Computed properties of CsNa2TaSe4 (I-42m)

This crystal was built from CsNa2TaS4 (I-42m) by replacing S by Se.

Method
PBEsol: plane-wave DFT (VASP), gave the structure
HSE06: hybrid DFT (VASP), relaxed for itself
MACE-MPA-0: machine-learned potential, relaxed for itself
r2SCAN: meta-GGA DFT (GPAW), relaxed for itself

Computing times, on virtual CPUs of a shared Intel Xeon server
Method | k-points | One run
PBEsol (VASP) | 5×5×5 | not given
r2SCAN (GPAW) | 5×5×5 | 2.2 min on 4 CPUs
mTASK (VASP) | 5×5×5 | not given
B1WC (VASP) | 3×3×3 | not given
HSE06 (VASP) | 3×3×3 | not given
MACE-MPA-0 | n/a | under 1 s on 1 CPU
One run is the wall time to compute the 8-atom cell from scratch, at fixed geometry with those k-points, plus any analysis of its bands, orbitals and charges, which differs between methods. Semilocal runs correct the energies, forces and stresses of HSE06 (VASP) for a coarse k-mesh, and a single run's time leaves them out.

The HSE06 k-mesh is coarse, which can put its gap about 0.05 eV off.

Properties
Band gap (eV): PBEsol gives 1.98, HSE06 gives 2.94, r2SCAN gives 2.39
Formation energy (eV/atom): PBEsol gives −0.993, HSE06 gives −1.179, MACE-MPA-0 gives −1.075, r2SCAN gives −1.254
Volume per atom (Å³): PBEsol gives 32.31, HSE06 gives 33.75, MACE-MPA-0 gives 34.50, r2SCAN gives 33.29
Mean static permittivity: PBEsol gives 8.1
Bulk modulus (GPa): PBEsol gives 19, MACE-MPA-0 gives 19
Harmonic-mean electron mass (m_e): PBEsol gives 0.911
Harmonic-mean hole mass (m_e): PBEsol gives 1.26
Mean electronic permittivity: PBEsol gives 4.40

In PBEsol the gap is direct; the valence edge is mainly Se p; the conduction edge is mainly Ta d. mTASK in the program VASP disagrees on the harmonic-mean hole mass, giving 1.88 m_e.

Stability
At 0 K, PBEsol finds no imaginary vibration at the zone centre.

Structure
The crystal is tetragonal (I-42m). Its primitive cell in fractional coordinates:
a, b, c = 7.004, 7.004, 7.004 Å; α, β, γ = 114.71°, 114.71°, 99.43°
Na 0.75 0.25 0.5
Na 0.25 0.75 0.5
Se 0.5327 0.5327 0.3684
Se 0.4673 0.8358 0
Se 0.1642 0.1642 0.6316
Se 0.8358 0.4673 0
Cs 0 0 0
Ta 0.5 0.5 0

Cs has 8 Se at 3.64 to 3.72 Å; Na has 4 Se at 2.90 Å; Ta has 4 Se at 2.40 Å.